Relaxed structures: Ge2NI

Sheets with different numbers of (010) layers were taken from layered Ge2NI, stacked as in the bulk. Indices refer to the conventional cell of the ordered crystal (Pmn21). Each sheet stands free in vacuum, and its atoms and in-plane lattice relaxed.

Ge2NI (Pmn21), relaxed in rev-vdW-DF2 (Quantum ESPRESSO):
{"group": "Pmn2_1", "cell": {"a": 3.747, "b": 9.673, "c": 5.146}, "sites": [["Ge", "2a", 0, 0.0707, 0.4668], ["Ge", "2a", 0, 0.7355, 0.8274], ["I", "2a", 0, 0.353, 0.9436], ["N", "2a", 0, 0.9526, 0.7623]]}

A sheet of Ge2NI (Pmn21), 1 layer, relaxed in rev-vdW-DF2 (Quantum ESPRESSO):
8
Lattice="3.7712 0 0 0 5.1296 0 0 0 19.8384" pbc="T T F"
I 0 4.858 6.468
Ge 1.886 1.654 7.372
Ge 0 2.409 9.224
N 1.886 1.338 9.445
N 0 3.903 10.394
Ge 1.886 4.974 10.615
Ge 0 4.219 12.466
I 1.886 2.293 13.37

A sheet of Ge2NI (Pmn21), 2 layers, relaxed in rev-vdW-DF2 (Quantum ESPRESSO):
16
Lattice="3.757 0 0 0 5.1376 0 0 0 29.4904" pbc="T T F"
I 0 4.855 6.482
Ge 1.878 1.651 7.38
Ge 0 2.41 9.237
N 1.878 1.34 9.461
N 0 3.914 10.398
Ge 1.878 4.974 10.622
Ge 0 4.257 12.487
I 1.878 2.286 13.337
I 0 4.855 16.154
Ge 1.878 1.688 17.003
Ge 0 2.405 18.869
N 1.878 1.346 19.093
N 0 3.909 20.029
Ge 1.878 4.979 20.253
Ge 0 4.22 22.111
I 1.878 2.286 23.008
